Relaxed structures: C6H4BCl3N2Se

Hydrostatic pressure was applied to C6H4BCl3N2Se. The atoms and the lattice relaxed at each pressure.

C6H4BCl3N2Se (C2/m), relaxed in r2SCAN+D3(BJ):
{"group": "C2/m", "cell": {"a": 15.191, "b": 7.211, "c": 9.994, "beta": 118.25}, "sites": [["B", "4i", 0.1487, 0, 0.8172], ["C", "4i", 0.1279, 0.5, 0.429], ["C", "4i", 0.1474, 0.5, 0.3038], ["C", "4i", 0.1705, 0, 0.5205], ["C", "4i", 0.193, 0, 0.4029], ["C", "4i", 0.207, 0.5, 0.5723], ["C", "4i", 0.2494, 0.5, 0.3306], ["Cl", "4i", 0.1895, 0, 0.0247], ["Cl", "8j", 0.074, 0.2097, 0.727], ["H", "4i", 0.0517, 0.5, 0.4094], ["H", "4i", 0.0941, 0, 0.4998], ["H", "4i", 0.1323, 0, 0.2875], ["H", "4i", 0.1931, 0.5, 0.6688], ["N", "4i", 0.077, 0.5, 0.1582], ["N", "4i", 0.2442, 0, 0.7991], ["Se", "4i", 0.1312, 0.5, 0.0367]]}

C6H4BCl3N2Se (C2/m), relaxed in rVV10:
{"group": "C2/m", "cell": {"a": 15.175, "b": 7.168, "c": 9.97, "beta": 118.32}, "sites": [["B", "4i", 0.1483, 0, 0.8177], ["C", "4i", 0.1265, 0.5, 0.4297], ["C", "4i", 0.1457, 0.5, 0.3031], ["C", "4i", 0.1708, 0, 0.5193], ["C", "4i", 0.1931, 0, 0.4004], ["C", "4i", 0.2061, 0.5, 0.5744], ["C", "4i", 0.2486, 0.5, 0.33], ["Cl", "4i", 0.1881, 0, 0.0271], ["Cl", "8j", 0.0724, 0.2123, 0.7258], ["H", "4i", 0.0497, 0.5, 0.4101], ["H", "4i", 0.0938, 0, 0.4982], ["H", "4i", 0.1318, 0, 0.2839], ["H", "4i", 0.192, 0.5, 0.6716], ["N", "4i", 0.0742, 0.5, 0.1564], ["N", "4i", 0.2444, 0, 0.8004], ["Se", "4i", 0.1282, 0.5, 0.0301]]}

C6H4BCl3N2Se (C2/m), relaxed in r2SCAN+rVV10:
{"group": "C2/m", "cell": {"a": 15.168, "b": 7.147, "c": 9.977, "beta": 118.3}, "sites": [["B", "4i", 0.1488, 0, 0.8175], ["C", "4i", 0.128, 0.5, 0.4296], ["C", "4i", 0.1472, 0.5, 0.3039], ["C", "4i", 0.1702, 0, 0.5204], ["C", "4i", 0.1924, 0, 0.4023], ["C", "4i", 0.2074, 0.5, 0.5731], ["C", "4i", 0.2494, 0.5, 0.3305], ["Cl", "4i", 0.1896, 0, 0.0255], ["Cl", "8j", 0.0738, 0.2115, 0.7269], ["H", "4i", 0.0517, 0.5, 0.4103], ["H", "4i", 0.0936, 0, 0.4999], ["H", "4i", 0.1313, 0, 0.2865], ["H", "4i", 0.1936, 0.5, 0.67], ["N", "4i", 0.0765, 0.5, 0.158], ["N", "4i", 0.2444, 0, 0.7996], ["Se", "4i", 0.1306, 0.5, 0.0361]]}

C6H4BCl3N2Se (C2/m), relaxed in HSE06+D3(BJ):
{"group": "C2/m", "cell": {"a": 15.163, "b": 7.261, "c": 9.983, "beta": 118.33}, "sites": [["B", "4i", 0.149, 0, 0.8175], ["C", "4i", 0.1273, 0.5, 0.4276], ["C", "4i", 0.1471, 0.5, 0.3025], ["C", "4i", 0.1709, 0, 0.5207], ["C", "4i", 0.1936, 0, 0.404], ["C", "4i", 0.206, 0.5, 0.5706], ["C", "4i", 0.2492, 0.5, 0.3298], ["Cl", "4i", 0.1902, 0, 0.0244], ["Cl", "8j", 0.0745, 0.2074, 0.7279], ["H", "4i", 0.0509, 0.5, 0.4073], ["H", "4i", 0.0942, 0, 0.4994], ["H", "4i", 0.133, 0, 0.2882], ["H", "4i", 0.192, 0.5, 0.6671], ["N", "4i", 0.0775, 0.5, 0.1572], ["N", "4i", 0.2446, 0, 0.7994], ["Se", "4i", 0.1317, 0.5, 0.0368]]}

C6H4BCl3N2Se (C2/m), at 1.5 GPa, relaxed in r2SCAN+D3(BJ):
{"group": "C2/m", "cell": {"a": 14.956, "b": 6.816, "c": 9.789, "beta": 118.31}, "sites": [["B", "4i", 0.1468, 0, 0.8156], ["C", "4i", 0.1305, 0.5, 0.4394], ["C", "4i", 0.1481, 0.5, 0.3097], ["C", "4i", 0.1663, 0, 0.514], ["C", "4i", 0.1871, 0, 0.3921], ["C", "4i", 0.2119, 0.5, 0.5845], ["C", "4i", 0.2488, 0, 0.6647], ["Cl", "4i", 0.1867, 0, 0.0264], ["Cl", "8j", 0.0709, 0.2207, 0.7231], ["H", "4i", 0.0541, 0.5, 0.423], ["H", "4i", 0.0893, 0, 0.4952], ["H", "4i", 0.1244, 0, 0.2749], ["H", "4i", 0.1984, 0.5, 0.6834], ["N", "4i", 0.0759, 0.5, 0.1611], ["N", "4i", 0.2435, 0, 0.798], ["Se", "4i", 0.1297, 0.5, 0.0356]]}

C6H4BCl3N2Se (C2/m), at 1.5 GPa, relaxed in rVV10:
{"group": "C2/m", "cell": {"a": 14.97, "b": 6.823, "c": 9.794, "beta": 118.29}, "sites": [["B", "4i", 0.1465, 0, 0.8161], ["C", "4i", 0.1291, 0.5, 0.439], ["C", "4i", 0.1467, 0.5, 0.3085], ["C", "4i", 0.167, 0, 0.5138], ["C", "4i", 0.1878, 0, 0.3911], ["C", "4i", 0.2107, 0.5, 0.5851], ["C", "4i", 0.2496, 0, 0.6658], ["Cl", "4i", 0.1849, 0, 0.028], ["Cl", "8j", 0.0697, 0.222, 0.7222], ["H", "4i", 0.0523, 0.5, 0.4226], ["H", "4i", 0.0895, 0, 0.4947], ["H", "4i", 0.1248, 0, 0.2732], ["H", "4i", 0.1969, 0.5, 0.6844], ["N", "4i", 0.0737, 0.5, 0.1594], ["N", "4i", 0.2436, 0, 0.7992], ["Se", "4i", 0.1272, 0.5, 0.0296]]}

C6H4BCl3N2Se (C2/m), at 1.5 GPa, relaxed in r2SCAN+rVV10:
{"group": "C2/m", "cell": {"a": 14.937, "b": 6.782, "c": 9.779, "beta": 118.31}, "sites": [["B", "4i", 0.1468, 0, 0.8157], ["C", "4i", 0.1306, 0.5, 0.4399], ["C", "4i", 0.1481, 0.5, 0.31], ["C", "4i", 0.166, 0, 0.5139], ["C", "4i", 0.1866, 0, 0.3916], ["C", "4i", 0.2123, 0.5, 0.5851], ["C", "4i", 0.2487, 0, 0.6647], ["Cl", "4i", 0.1868, 0, 0.0269], ["Cl", "8j", 0.0707, 0.222, 0.723], ["H", "4i", 0.0541, 0.5, 0.4239], ["H", "4i", 0.0889, 0, 0.4955], ["H", "4i", 0.1236, 0, 0.2742], ["H", "4i", 0.1988, 0.5, 0.6842], ["N", "4i", 0.0757, 0.5, 0.1612], ["N", "4i", 0.2435, 0, 0.7981], ["Se", "4i", 0.1294, 0.5, 0.0354]]}

C6H4BCl3N2Se (C2/m), at 1.5 GPa, relaxed in HSE06+D3(BJ):
{"group": "C2/m", "cell": {"a": 14.909, "b": 6.841, "c": 9.764, "beta": 118.3}, "sites": [["B", "4i", 0.1469, 0, 0.8161], ["C", "4i", 0.1297, 0.5, 0.4381], ["C", "4i", 0.1478, 0.5, 0.3085], ["C", "4i", 0.1667, 0, 0.514], ["C", "4i", 0.1879, 0, 0.3929], ["C", "4i", 0.2107, 0.5, 0.5831], ["C", "4i", 0.249, 0, 0.6655], ["Cl", "4i", 0.187, 0, 0.0265], ["Cl", "8j", 0.0712, 0.2189, 0.7242], ["H", "4i", 0.0529, 0.5, 0.4209], ["H", "4i", 0.0894, 0, 0.4947], ["H", "4i", 0.1254, 0, 0.2753], ["H", "4i", 0.1971, 0.5, 0.6821], ["N", "4i", 0.0764, 0.5, 0.1602], ["N", "4i", 0.2438, 0, 0.7984], ["Se", "4i", 0.1302, 0.5, 0.0356]]}

C6H4BCl3N2Se (C2/m), at 3 GPa, relaxed in r2SCAN+D3(BJ):
{"group": "C2/m", "cell": {"a": 14.749, "b": 6.611, "c": 9.658, "beta": 118.1}, "sites": [["B", "4i", 0.1453, 0, 0.8153], ["C", "4i", 0.1313, 0.5, 0.445], ["C", "4i", 0.148, 0.5, 0.3126], ["C", "4i", 0.164, 0, 0.5114], ["C", "4i", 0.1839, 0, 0.3868], ["C", "4i", 0.2142, 0.5, 0.5908], ["C", "4i", 0.248, 0, 0.6628], ["Cl", "4i", 0.184, 0, 0.0276], ["Cl", "8j", 0.0688, 0.2268, 0.7216], ["H", "4i", 0.0547, 0.5, 0.4313], ["H", "4i", 0.0865, 0, 0.4943], ["H", "4i", 0.1201, 0, 0.2689], ["H", "4i", 0.2006, 0.5, 0.691], ["N", "4i", 0.0749, 0.5, 0.1625], ["N", "4i", 0.2431, 0, 0.798], ["Se", "4i", 0.1288, 0.5, 0.0344]]}

C6H4BCl3N2Se (C2/m), at 3 GPa, relaxed in rVV10:
{"group": "C2/m", "cell": {"a": 14.793, "b": 6.633, "c": 9.673, "beta": 118.18}, "sites": [["B", "4i", 0.1451, 0, 0.8155], ["C", "4i", 0.1303, 0.5, 0.4444], ["C", "4i", 0.1469, 0.5, 0.3113], ["C", "4i", 0.1647, 0, 0.5112], ["C", "4i", 0.1844, 0, 0.3859], ["C", "4i", 0.2133, 0.5, 0.5912], ["C", "4i", 0.2487, 0, 0.6639], ["Cl", "4i", 0.182, 0, 0.0286], ["Cl", "8j", 0.0678, 0.2275, 0.7201], ["H", "4i", 0.0534, 0.5, 0.4305], ["H", "4i", 0.0868, 0, 0.4937], ["H", "4i", 0.1202, 0, 0.2672], ["H", "4i", 0.1995, 0.5, 0.6918], ["N", "4i", 0.0729, 0.5, 0.1606], ["N", "4i", 0.2432, 0, 0.7993], ["Se", "4i", 0.1264, 0.5, 0.0284]]}

C6H4BCl3N2Se (C2/m), at 3 GPa, relaxed in r2SCAN+rVV10:
{"group": "C2/m", "cell": {"a": 14.741, "b": 6.587, "c": 9.653, "beta": 118.15}, "sites": [["B", "4i", 0.1454, 0, 0.8154], ["C", "4i", 0.1314, 0.5, 0.4452], ["C", "4i", 0.1479, 0.5, 0.3127], ["C", "4i", 0.1639, 0, 0.5114], ["C", "4i", 0.1836, 0, 0.3865], ["C", "4i", 0.2145, 0.5, 0.5911], ["C", "4i", 0.2481, 0, 0.6628], ["Cl", "4i", 0.1843, 0, 0.0279], ["Cl", "8j", 0.0687, 0.2277, 0.7214], ["H", "4i", 0.0547, 0.5, 0.4319], ["H", "4i", 0.0863, 0, 0.4946], ["H", "4i", 0.1194, 0, 0.2683], ["H", "4i", 0.201, 0.5, 0.6916], ["N", "4i", 0.0745, 0.5, 0.1623], ["N", "4i", 0.2433, 0, 0.7982], ["Se", "4i", 0.1284, 0.5, 0.0341]]}

C6H4BCl3N2Se (C2/m), at 3 GPa, relaxed in HSE06+D3(BJ):
{"group": "C2/m", "cell": {"a": 14.687, "b": 6.625, "c": 9.625, "beta": 118.02}, "sites": [["B", "4i", 0.1453, 0, 0.8161], ["C", "4i", 0.1305, 0.5, 0.444], ["C", "4i", 0.1477, 0.5, 0.3116], ["C", "4i", 0.1643, 0, 0.5115], ["C", "4i", 0.1847, 0, 0.3876], ["C", "4i", 0.2129, 0.5, 0.5897], ["C", "4i", 0.2482, 0, 0.6635], ["Cl", "4i", 0.1841, 0, 0.028], ["Cl", "8j", 0.0689, 0.2251, 0.7228], ["H", "4i", 0.0534, 0.5, 0.4296], ["H", "4i", 0.0864, 0, 0.494], ["H", "4i", 0.121, 0, 0.2693], ["H", "4i", 0.1992, 0.5, 0.6901], ["N", "4i", 0.0753, 0.5, 0.1617], ["N", "4i", 0.2433, 0, 0.7986], ["Se", "4i", 0.1294, 0.5, 0.0344]]}

C6H4BCl3N2Se (C2/m), at 4.5 GPa, relaxed in r2SCAN+D3(BJ):
{"group": "C2/m", "cell": {"a": 14.586, "b": 6.472, "c": 9.558, "beta": 117.95}, "sites": [["B", "4i", 0.1441, 0, 0.8152], ["C", "4i", 0.1318, 0.5, 0.4488], ["C", "4i", 0.1477, 0.5, 0.3143], ["C", "4i", 0.1624, 0, 0.5098], ["C", "4i", 0.1816, 0, 0.3832], ["C", "4i", 0.2158, 0.5, 0.5951], ["C", "4i", 0.2475, 0, 0.6617], ["Cl", "4i", 0.1815, 0, 0.0283], ["Cl", "8j", 0.0672, 0.2308, 0.7202], ["H", "4i", 0.055, 0.5, 0.4374], ["H", "4i", 0.0845, 0, 0.4941], ["H", "4i", 0.1168, 0, 0.2647], ["H", "4i", 0.2021, 0.5, 0.6963], ["N", "4i", 0.0739, 0.5, 0.1629], ["N", "4i", 0.2428, 0, 0.7985], ["Se", "4i", 0.128, 0.5, 0.033]]}

C6H4BCl3N2Se (C2/m), at 4.5 GPa, relaxed in rVV10:
{"group": "C2/m", "cell": {"a": 14.641, "b": 6.498, "c": 9.579, "beta": 118.02}, "sites": [["B", "4i", 0.1439, 0, 0.8153], ["C", "4i", 0.131, 0.5, 0.4482], ["C", "4i", 0.1468, 0.5, 0.3131], ["C", "4i", 0.163, 0, 0.5099], ["C", "4i", 0.182, 0, 0.3826], ["C", "4i", 0.2151, 0.5, 0.5955], ["C", "4i", 0.2482, 0, 0.6629], ["Cl", "4i", 0.1794, 0, 0.0291], ["Cl", "8j", 0.0663, 0.2314, 0.7187], ["H", "4i", 0.054, 0.5, 0.4366], ["H", "4i", 0.0847, 0, 0.4937], ["H", "4i", 0.1169, 0, 0.2634], ["H", "4i", 0.2013, 0.5, 0.697], ["N", "4i", 0.0721, 0.5, 0.1612], ["N", "4i", 0.2429, 0, 0.7998], ["Se", "4i", 0.1258, 0.5, 0.0272]]}

C6H4BCl3N2Se (C2/m), at 4.5 GPa, relaxed in r2SCAN+rVV10:
{"group": "C2/m", "cell": {"a": 14.58, "b": 6.453, "c": 9.557, "beta": 118.01}, "sites": [["B", "4i", 0.1444, 0, 0.8153], ["C", "4i", 0.1317, 0.5, 0.4488], ["C", "4i", 0.1475, 0.5, 0.3142], ["C", "4i", 0.1623, 0, 0.51], ["C", "4i", 0.1813, 0, 0.3831], ["C", "4i", 0.216, 0.5, 0.5952], ["C", "4i", 0.2477, 0, 0.6619], ["Cl", "4i", 0.182, 0, 0.0287], ["Cl", "8j", 0.0672, 0.2316, 0.7201], ["H", "4i", 0.0549, 0.5, 0.4376], ["H", "4i", 0.0843, 0, 0.4944], ["H", "4i", 0.1163, 0, 0.2644], ["H", "4i", 0.2023, 0.5, 0.6966], ["N", "4i", 0.0734, 0.5, 0.1627], ["N", "4i", 0.2432, 0, 0.7987], ["Se", "4i", 0.1275, 0.5, 0.0326]]}

C6H4BCl3N2Se (C2/m), at 4.5 GPa, relaxed in HSE06+D3(BJ):
{"group": "C2/m", "cell": {"a": 14.522, "b": 6.476, "c": 9.523, "beta": 117.84}, "sites": [["B", "4i", 0.144, 0, 0.816], ["C", "4i", 0.131, 0.5, 0.4479], ["C", "4i", 0.1475, 0.5, 0.3134], ["C", "4i", 0.1626, 0, 0.51], ["C", "4i", 0.1824, 0, 0.384], ["C", "4i", 0.2146, 0.5, 0.5941], ["C", "4i", 0.2477, 0, 0.6625], ["Cl", "4i", 0.1816, 0, 0.0288], ["Cl", "8j", 0.0672, 0.2294, 0.7215], ["H", "4i", 0.0537, 0.5, 0.4357], ["H", "4i", 0.0843, 0, 0.4939], ["H", "4i", 0.1178, 0, 0.2651], ["H", "4i", 0.2007, 0.5, 0.6955], ["N", "4i", 0.0744, 0.5, 0.1621], ["N", "4i", 0.2431, 0, 0.7991], ["Se", "4i", 0.1286, 0.5, 0.033]]}

C6H4BCl3N2Se (C2/m), at 6 GPa, relaxed in r2SCAN+D3(BJ):
{"group": "C2/m", "cell": {"a": 14.443, "b": 6.367, "c": 9.476, "beta": 117.78}, "sites": [["B", "4i", 0.143, 0, 0.8152], ["C", "4i", 0.132, 0.5, 0.4516], ["C", "4i", 0.1474, 0.5, 0.3155], ["C", "4i", 0.1611, 0, 0.509], ["C", "4i", 0.1798, 0, 0.3806], ["C", "4i", 0.2169, 0.5, 0.5983], ["C", "4i", 0.2472, 0, 0.6612], ["Cl", "4i", 0.1792, 0, 0.0289], ["Cl", "8j", 0.0659, 0.2339, 0.7192], ["H", "4i", 0.0551, 0.5, 0.4421], ["H", "4i", 0.0828, 0, 0.4943], ["H", "4i", 0.1143, 0, 0.2617], ["H", "4i", 0.2031, 0.5, 0.7002], ["N", "4i", 0.073, 0.5, 0.163], ["N", "4i", 0.2427, 0, 0.7992], ["Se", "4i", 0.1274, 0.5, 0.0316]]}

C6H4BCl3N2Se (C2/m), at 6 GPa, relaxed in rVV10:
{"group": "C2/m", "cell": {"a": 14.502, "b": 6.396, "c": 9.497, "beta": 117.81}, "sites": [["B", "4i", 0.1428, 0, 0.8154], ["C", "4i", 0.1313, 0.5, 0.4511], ["C", "4i", 0.1466, 0.5, 0.3143], ["C", "4i", 0.1618, 0, 0.5091], ["C", "4i", 0.1803, 0, 0.3801], ["C", "4i", 0.2162, 0.5, 0.5987], ["C", "4i", 0.2479, 0, 0.6624], ["Cl", "4i", 0.1767, 0, 0.0295], ["Cl", "8j", 0.0651, 0.2343, 0.7177], ["H", "4i", 0.0542, 0.5, 0.4414], ["H", "4i", 0.0832, 0, 0.494], ["H", "4i", 0.1145, 0, 0.2606], ["H", "4i", 0.2022, 0.5, 0.7009], ["N", "4i", 0.0714, 0.5, 0.1615], ["N", "4i", 0.2427, 0, 0.8004], ["Se", "4i", 0.1253, 0.5, 0.026]]}

C6H4BCl3N2Se (C2/m), at 6 GPa, relaxed in r2SCAN+rVV10:
{"group": "C2/m", "cell": {"a": 14.44, "b": 6.352, "c": 9.476, "beta": 117.87}, "sites": [["B", "4i", 0.1434, 0, 0.8153], ["C", "4i", 0.1319, 0.5, 0.4515], ["C", "4i", 0.1471, 0.5, 0.3152], ["C", "4i", 0.161, 0, 0.5091], ["C", "4i", 0.1795, 0, 0.3806], ["C", "4i", 0.2171, 0.5, 0.5983], ["C", "4i", 0.2474, 0, 0.6614], ["Cl", "4i", 0.1797, 0, 0.0293], ["Cl", "8j", 0.066, 0.2345, 0.719], ["H", "4i", 0.055, 0.5, 0.4422], ["H", "4i", 0.0827, 0, 0.4947], ["H", "4i", 0.1137, 0, 0.2614], ["H", "4i", 0.2033, 0.5, 0.7004], ["N", "4i", 0.0725, 0.5, 0.1626], ["N", "4i", 0.2431, 0, 0.7995], ["Se", "4i", 0.1268, 0.5, 0.031]]}

C6H4BCl3N2Se (C2/m), at 6 GPa, relaxed in HSE06+D3(BJ):
{"group": "C2/m", "cell": {"a": 14.372, "b": 6.365, "c": 9.437, "beta": 117.64}, "sites": [["B", "4i", 0.1428, 0, 0.8161], ["C", "4i", 0.1313, 0.5, 0.4509], ["C", "4i", 0.1472, 0.5, 0.3146], ["C", "4i", 0.1612, 0, 0.5092], ["C", "4i", 0.1804, 0, 0.3814], ["C", "4i", 0.2158, 0.5, 0.5974], ["C", "4i", 0.2473, 0, 0.6619], ["Cl", "4i", 0.1789, 0, 0.0295], ["Cl", "8j", 0.0658, 0.2327, 0.7205], ["H", "4i", 0.0539, 0.5, 0.4408], ["H", "4i", 0.0825, 0, 0.4943], ["H", "4i", 0.115, 0, 0.2621], ["H", "4i", 0.2018, 0.5, 0.6997], ["N", "4i", 0.0736, 0.5, 0.1623], ["N", "4i", 0.2428, 0, 0.7998], ["Se", "4i", 0.1282, 0.5, 0.0317]]}
